Relaxed structures: TiRuAl2

Hydrostatic pressure was applied to TiRuAl2. The atoms and the lattice relaxed at each pressure.

TiRuAl2 (F-43m), relaxed in MS2 (GPAW):
{"group": "F-43m", "cell": {"a": 6.121}, "sites": [["Al", "4b", 0, 0, 0.5], ["Al", "4d", 0.25, 0.25, 0.75], ["Ru", "4c", 0.25, 0.25, 0.25], ["Ti", "4a", 0, 0, 0]]}

TiRuAl2 (F-43m), relaxed in B1WC (VASP):
{"group": "F-43m", "cell": {"a": 6.068}, "sites": [["Al", "4b", 0, 0, 0.5], ["Al", "4d", 0.25, 0.25, 0.75], ["Ru", "4c", 0.25, 0.25, 0.25], ["Ti", "4a", 0, 0, 0]]}

TiRuAl2 (F-43m), at 4 GPa, relaxed in r2SCAN (VASP):
{"group": "F-43m", "cell": {"a": 6.073}, "sites": [["Al", "4b", 0, 0, 0.5], ["Al", "4d", 0.25, 0.25, 0.75], ["Ru", "4c", 0.25, 0.25, 0.25], ["Ti", "4a", 0, 0, 0]]}

TiRuAl2 (F-43m), at 4 GPa, relaxed in PBEsol (VASP):
{"group": "F-43m", "cell": {"a": 6.051}, "sites": [["Al", "4b", 0, 0, 0.5], ["Al", "4d", 0.25, 0.25, 0.75], ["Ru", "4c", 0.25, 0.25, 0.25], ["Ti", "4a", 0, 0, 0]]}

TiRuAl2 (F-43m), at 4 GPa, relaxed in MS2 (GPAW):
{"group": "F-43m", "cell": {"a": 6.076}, "sites": [["Al", "4b", 0, 0, 0.5], ["Al", "4d", 0.25, 0.25, 0.75], ["Ru", "4c", 0.25, 0.25, 0.25], ["Ti", "4a", 0, 0, 0]]}

TiRuAl2 (F-43m), at 4 GPa, relaxed in B1WC (VASP):
{"group": "F-43m", "cell": {"a": 6.026}, "sites": [["Al", "4b", 0, 0, 0.5], ["Al", "4d", 0.25, 0.25, 0.75], ["Ru", "4c", 0.25, 0.25, 0.25], ["Ti", "4a", 0, 0, 0]]}

TiRuAl2 (F-43m), at 4 GPa, relaxed in HSE06 (VASP):
{"group": "F-43m", "cell": {"a": 6.047}, "sites": [["Al", "4b", 0, 0, 0.5], ["Al", "4d", 0.25, 0.25, 0.75], ["Ru", "4c", 0.25, 0.25, 0.25], ["Ti", "4a", 0, 0, 0]]}

TiRuAl2 (F-43m), at 8 GPa, relaxed in r2SCAN (VASP):
{"group": "F-43m", "cell": {"a": 6.033}, "sites": [["Al", "4b", 0, 0, 0.5], ["Al", "4d", 0.25, 0.25, 0.75], ["Ru", "4c", 0.25, 0.25, 0.25], ["Ti", "4a", 0, 0, 0]]}

TiRuAl2 (F-43m), at 8 GPa, relaxed in PBEsol (VASP):
{"group": "F-43m", "cell": {"a": 6.01}, "sites": [["Al", "4b", 0, 0, 0.5], ["Al", "4d", 0.25, 0.25, 0.75], ["Ru", "4c", 0.25, 0.25, 0.25], ["Ti", "4a", 0, 0, 0]]}

TiRuAl2 (F-43m), at 8 GPa, relaxed in MS2 (GPAW):
{"group": "F-43m", "cell": {"a": 6.035}, "sites": [["Al", "4b", 0, 0, 0.5], ["Al", "4d", 0.25, 0.25, 0.75], ["Ru", "4c", 0.25, 0.25, 0.25], ["Ti", "4a", 0, 0, 0]]}

TiRuAl2 (F-43m), at 8 GPa, relaxed in B1WC (VASP):
{"group": "F-43m", "cell": {"a": 5.988}, "sites": [["Al", "4b", 0, 0, 0.5], ["Al", "4d", 0.25, 0.25, 0.75], ["Ru", "4c", 0.25, 0.25, 0.25], ["Ti", "4a", 0, 0, 0]]}

TiRuAl2 (F-43m), at 8 GPa, relaxed in HSE06 (VASP):
{"group": "F-43m", "cell": {"a": 6.008}, "sites": [["Al", "4b", 0, 0, 0.5], ["Al", "4d", 0.25, 0.25, 0.75], ["Ru", "4c", 0.25, 0.25, 0.25], ["Ti", "4a", 0, 0, 0]]}

TiRuAl2 (F-43m), at 12 GPa, relaxed in r2SCAN (VASP):
{"group": "F-43m", "cell": {"a": 5.995}, "sites": [["Al", "4b", 0, 0, 0.5], ["Al", "4d", 0.25, 0.25, 0.75], ["Ru", "4c", 0.25, 0.25, 0.25], ["Ti", "4a", 0, 0, 0]]}

TiRuAl2 (F-43m), at 12 GPa, relaxed in PBEsol (VASP):
{"group": "F-43m", "cell": {"a": 5.972}, "sites": [["Al", "4b", 0, 0, 0.5], ["Al", "4d", 0.25, 0.25, 0.75], ["Ru", "4c", 0.25, 0.25, 0.25], ["Ti", "4a", 0, 0, 0]]}

TiRuAl2 (F-43m), at 12 GPa, relaxed in MS2 (GPAW):
{"group": "F-43m", "cell": {"a": 5.997}, "sites": [["Al", "4b", 0, 0, 0.5], ["Al", "4d", 0.25, 0.25, 0.75], ["Ru", "4c", 0.25, 0.25, 0.25], ["Ti", "4a", 0, 0, 0]]}

TiRuAl2 (F-43m), at 12 GPa, relaxed in B1WC (VASP):
{"group": "F-43m", "cell": {"a": 5.952}, "sites": [["Al", "4b", 0, 0, 0.5], ["Al", "4d", 0.25, 0.25, 0.75], ["Ru", "4c", 0.25, 0.25, 0.25], ["Ti", "4a", 0, 0, 0]]}

TiRuAl2 (F-43m), at 12 GPa, relaxed in HSE06 (VASP):
{"group": "F-43m", "cell": {"a": 5.972}, "sites": [["Al", "4b", 0, 0, 0.5], ["Al", "4d", 0.25, 0.25, 0.75], ["Ru", "4c", 0.25, 0.25, 0.25], ["Ti", "4a", 0, 0, 0]]}
